AgInAu (Ima2)

This crystal was derived from AgInSn (Ima2) by replacing Sn by Au.

Method
Our DFT code relaxed the cell in PBEsol, with our DFT code's soft PAW datasets, plane waves to 420 eV, Gaussian smearing of 0.1 eV. A copy was also relaxed with the machine-learned potential PET-OMAD-S.

Computing times, on virtual CPUs of a shared AMD EPYC server
Method | k-points | One run
PBEsol (our DFT code) | 9×9×9 | 89 s on 1 CPU
r2SCAN (our DFT code) | 9×9×9 | 2.2 min on 1 CPU
rMGGAC (VASP) | 9×9×9 | not given
HSE06 (our DFT code) | 7×7×7 | 3.2 min on 6 CPUs
PET-OMAD-S | n/a | under 1 s on 1 CPU
One run is the wall time to compute the 6-atom cell from scratch, at fixed geometry with those k-points, plus any analysis of its bands, orbitals and charges, which differs between methods.

The cell's proportions changed by 49% as it relaxed. The plasma energy is the unscreened one, from the bands' slopes on the Fermi surface, which was sampled on a fine grid of its own, and not on the k-mesh. It is not the plasmon's energy, which is shifted by transitions between bands. Among metals that have been measured, Drude fits to optical data mostly come within 10% of such values for simple and noble metals. They are up to about 40% lower for transition metals and their compounds, and lower still for strongly correlated ones. The mean over directions is a root mean square. Spin-orbit coupling can matter with Au: in tests on metals with 5d elements, it lowered the plasma energy by 5% typically and 17% at most. The product ρλ of resistivity and mean free path follows from the Fermi surface alone, which was sampled on a fine grid of its own, and not on the k-mesh. It assumes one mean free path λ for all electrons, and gives neither ρ nor λ by itself. The smaller it is, the less resistivity a thin film's or wire's surfaces add. As a guide to real films it is rough: among metals that have been measured, fits to resistivity against thickness match it for some, and are larger for most, at times tenfold. The mean over directions is a harmonic one. Spin-orbit coupling can matter with Au: in tests on W and Pt, it raised ρλ by 10 to 25%.

Properties
Property | PBEsol | PET-OMAD-S
Formation energy (eV/atom) | −0.095 | −0.079
Volume per atom (Å³) | 19.04 | 19.03
Drude plasma energy (mean over directions), in eV | 6.47 | n/a
Resistivity times mean free path, ρλ (mean over directions), in 10⁻¹⁶ Ω m² | 12.6 | n/a

It has no band gap in PBEsol. It has none in HSE06 either.

Stability
At 0 K, PBEsol finds an imaginary vibration in a supercell of 48 atoms, which may only come from too few k-points.

Structure
The crystal is orthorhombic (Ima2). Its primitive cell in POSCAR format:
AgInAu
1.0
-2.7599 3.9148 2.6437
2.7599 -3.9148 2.6437
2.7599 3.9148 -2.6437
Ag In Au
2 2 2
Direct
0.0317 0.0317 0
0.0317 0.5317 0.5
0.7086 0.3179 0.8907
0.4272 0.8179 0.1093
0.6021 0.6543 0.4478
0.2065 0.1543 0.5522